Relaxed structures: Ca3Ag2Ge4

Films of Ca3Ag2Ge4 with (010) faces were cut to different thicknesses. Each has the bulk's composition, and bare surfaces. Indices refer to the conventional cell of the ordered crystal (C2/m). The in-plane lattice was held at the bulk's, and all atoms relaxed.

Ca3Ag2Ge4 (C2/m), relaxed in r2SCAN:
{"group": "C2/m", "cell": {"a": 11.009, "b": 4.364, "c": 8.63, "beta": 105.86}, "sites": [["Ag", "4i", 0.1776, 0.5, 0.3457], ["Ca", "2a", 0, 0, 0], ["Ca", "4i", 0.128, 0.5, 0.6938], ["Ge", "4i", 0.0801, 0, 0.421], ["Ge", "4i", 0.2109, 0.5, 0.0558]]}

The (010) surface of Ca3Ag2Ge4 (C2/m), 4.4 Å film, relaxed in PBEsol:
18
Lattice="8.503 -0.0029 0 -2.989 10.4399 0 0 0 15.1828" pbc="T T F"
Ca 5.531 1.545 6.345
Ca -0.017 8.892 6.345
Ag 2.371 2.172 6.47
Ge -0.202 2.541 6.48
Ge 5.716 7.896 6.48
Ag 3.143 8.265 6.47
Ge 3.822 4.483 6.729
Ge 1.692 5.954 6.729
Ca -1.494 5.22 6.884
Ca 0 0 8.299
Ge 3.186 0.734 8.454
Ge 2.328 9.703 8.454
Ge 7.211 2.676 8.703
Ag 4.638 3.046 8.712
Ag 0.876 7.391 8.712
Ge -1.697 7.761 8.703
Ca 1.477 3.672 8.838
Ca 4.037 6.765 8.838

The (010) surface of Ca3Ag2Ge4 (C2/m), 4.4 Å film, relaxed in r2SCAN:
18
Lattice="8.6088 0.0058 0 -3.0153 10.6409 0 0 0 15.1828" pbc="T T F"
Ca 5.57 1.63 6.365
Ag 2.369 2.195 6.439
Ag 3.224 8.452 6.439
Ca 0.024 9.017 6.365
Ge -0.239 2.576 6.483
Ge 5.833 8.071 6.483
Ge 3.843 4.568 6.756
Ge 1.75 6.079 6.756
Ca -1.508 5.32 6.892
Ca 0 0 8.291
Ge 3.258 0.758 8.426
Ge 2.335 9.888 8.426
Ge 7.34 2.75 8.7
Ag 4.732 3.131 8.744
Ag 0.862 7.515 8.744
Ge -1.747 7.897 8.7
Ca 1.531 3.696 8.818
Ca 4.062 6.951 8.818

The (010) surface of Ca3Ag2Ge4 (C2/m), 6.5 Å film, relaxed in PBEsol:
27
Lattice="8.503 -0.0029 0 -2.989 10.4399 0 0 0 17.3656" pbc="T T F"
Ge -0.341 2.389 6.448
Ge 3.547 4.284 6.353
Ge 1.967 6.153 6.353
Ge 5.855 8.048 6.448
Ca 5.357 1.633 6.483
Ca 0.158 8.804 6.483
Ag 2.15 1.853 6.64
Ca -1.494 5.22 6.601
Ag 3.364 8.584 6.64
Ca 0 0 8.683
Ge 3.316 0.834 8.683
Ge 7.189 2.823 8.683
Ag 4.672 3.604 8.683
Ca 1.486 3.879 8.683
Ca 4.028 6.558 8.683
Ag 0.842 6.833 8.683
Ge -1.675 7.614 8.683
Ge 2.198 9.603 8.683
Ag 2.15 1.853 10.725
Ag 3.364 8.584 10.725
Ca -1.494 5.22 10.764
Ca 5.357 1.633 10.883
Ge -0.341 2.389 10.917
Ge 5.855 8.048 10.917
Ca 0.158 8.804 10.883
Ge 3.547 4.284 11.012
Ge 1.967 6.153 11.012

The (010) surface of Ca3Ag2Ge4 (C2/m), 6.5 Å film, relaxed in r2SCAN:
27
Lattice="8.6088 0.0058 0 -3.0153 10.6409 0 0 0 17.3656" pbc="T T F"
Ge 3.576 4.405 6.347
Ge 2.017 6.242 6.347
Ca 5.362 1.782 6.54
Ge -0.403 2.429 6.457
Ge 5.996 8.218 6.457
Ca 0.232 8.865 6.54
Ca -1.508 5.32 6.553
Ag 2.103 1.847 6.662
Ag 3.491 8.8 6.662
Ca 0 0 8.683
Ge 3.356 0.797 8.683
Ge 7.296 2.916 8.683
Ag 4.796 3.849 8.683
Ca 1.548 3.898 8.683
Ca 4.046 6.749 8.683
Ag 0.797 6.798 8.683
Ge -1.703 7.731 8.683
Ge 2.238 9.85 8.683
Ag 2.103 1.847 10.704
Ag 3.491 8.8 10.704
Ca 5.362 1.782 10.825
Ca -1.508 5.32 10.813
Ca 0.232 8.865 10.825
Ge -0.403 2.429 10.909
Ge 5.996 8.218 10.909
Ge 3.576 4.405 11.018
Ge 2.017 6.242 11.018

The (010) surface of Ca3Ag2Ge4 (C2/m), 8.7 Å film, relaxed in PBEsol:
36
Lattice="8.503 -0.0029 0 -2.989 10.4399 0 0 0 19.5484" pbc="T T F"
Ge 3.64 4.326 6.428
Ge 1.874 6.111 6.428
Ca 5.413 1.673 6.482
Ge -0.299 2.454 6.528
Ge 5.813 7.983 6.528
Ca 0.101 8.764 6.482
Ag 2.207 2.067 6.57
Ca -1.494 5.22 6.628
Ag 3.307 8.37 6.57
Ca 0 0 8.524
Ge 3.285 0.823 8.475
Ge 2.229 9.614 8.475
Ge 7.16 2.961 8.718
Ge -1.646 7.476 8.718
Ag 4.605 3.487 8.775
Ca 1.498 3.93 8.799
Ca 4.016 6.507 8.799
Ag 0.909 6.95 8.775
Ca 5.511 1.287 10.75
Ca 0.003 9.15 10.75
Ag 2.403 1.73 10.774
Ge -0.152 2.256 10.831
Ge 5.666 8.181 10.831
Ag 3.111 8.707 10.774
Ca -1.494 5.22 11.024
Ge 3.723 4.394 11.073
Ge 1.791 6.043 11.073
Ca 0 0 12.921
Ge 7.308 2.763 13.021
Ag 4.802 3.15 12.978
Ag 0.712 7.287 12.978
Ge -1.794 7.674 13.021
Ge 3.368 0.891 13.12
Ca 1.595 3.544 13.066
Ca 3.919 6.893 13.066
Ge 2.146 9.546 13.12
